Relaxed structures: ScCdInO4

In ScCdInO4, one In atom in 4 was replaced by Ge, Zr or Pb. All runs used one cell of 28 atoms, in which the atoms and the lattice relaxed.

Ge substituting for In in ScCdInO4 (R3m), 1 in 4, relaxed in LDA:
{"group": "R3m", "cell": {"a": 6.765, "c": 27.501}, "sites": [["Cd", "3a", 0, 0, 0.7253], ["Cd", "9b", 0.1696, 0.3391, 0.0592], ["Ge", "3a", 0, 0, 0.506], ["In", "9b", 0.0006, 0.5003, 0.5066], ["O", "3a", 0, 0, 0.2046], ["O", "3a", 0, 0, 0.3556], ["O", "3a", 0, 0, 0.6207], ["O", "3a", 0, 0, 0.8056], ["O", "9b", 0.0019, 0.501, 0.6111], ["O", "9b", 0.0404, 0.5202, 0.2077], ["O", "9b", 0.1689, 0.3378, 0.6928], ["O", "9b", 0.1848, 0.3696, 0.137], ["Sc", "3a", 0, 0, 0.283], ["Sc", "9b", 0.002, 0.501, 0.2853]]}

Zr substituting for In in ScCdInO4 (R3m), 1 in 4, relaxed in LDA:
{"group": "R3m", "cell": {"a": 6.842, "c": 27.399}, "sites": [["Cd", "3a", 0, 0, 0.7252], ["Cd", "9b", 0.1685, 0.337, 0.0588], ["In", "9b", 0.1676, 0.3352, 0.8371], ["O", "3a", 0, 0, 0.2062], ["O", "3a", 0, 0, 0.3577], ["O", "3a", 0, 0, 0.6055], ["O", "3a", 0, 0, 0.8034], ["O", "9b", 0.0009, 0.5004, 0.2082], ["O", "9b", 0.0011, 0.5005, 0.6144], ["O", "9b", 0.0012, 0.5006, 0.3588], ["O", "9b", 0.1769, 0.3538, 0.1377], ["Sc", "3a", 0, 0, 0.2838], ["Sc", "9b", 0.168, 0.3361, 0.6187], ["Zr", "3a", 0, 0, 0.5172]]}

Pb substituting for In in ScCdInO4 (R3m), 1 in 4, spin-polarized, relaxed in LDA:
{"group": "R3m", "cell": {"a": 6.881, "c": 27.57}, "sites": [["Cd", "3a", 0, 0, 0.7245], ["Cd", "9b", 0.0017, 0.5008, 0.7229], ["In", "9b", 0.1669, 0.3338, 0.8388], ["O", "3a", 0, 0, 0.2091], ["O", "3a", 0, 0, 0.3603], ["O", "3a", 0, 0, 0.6141], ["O", "3a", 0, 0, 0.8017], ["O", "9b", 0.0028, 0.5014, 0.3593], ["O", "9b", 0.0155, 0.5078, 0.8008], ["O", "9b", 0.1669, 0.3337, 0.951], ["O", "9b", 0.1741, 0.3482, 0.5421], ["Pb", "3a", 0, 0, 0.5051], ["Sc", "3a", 0, 0, 0.2849], ["Sc", "9b", 0.167, 0.334, 0.6185]]}
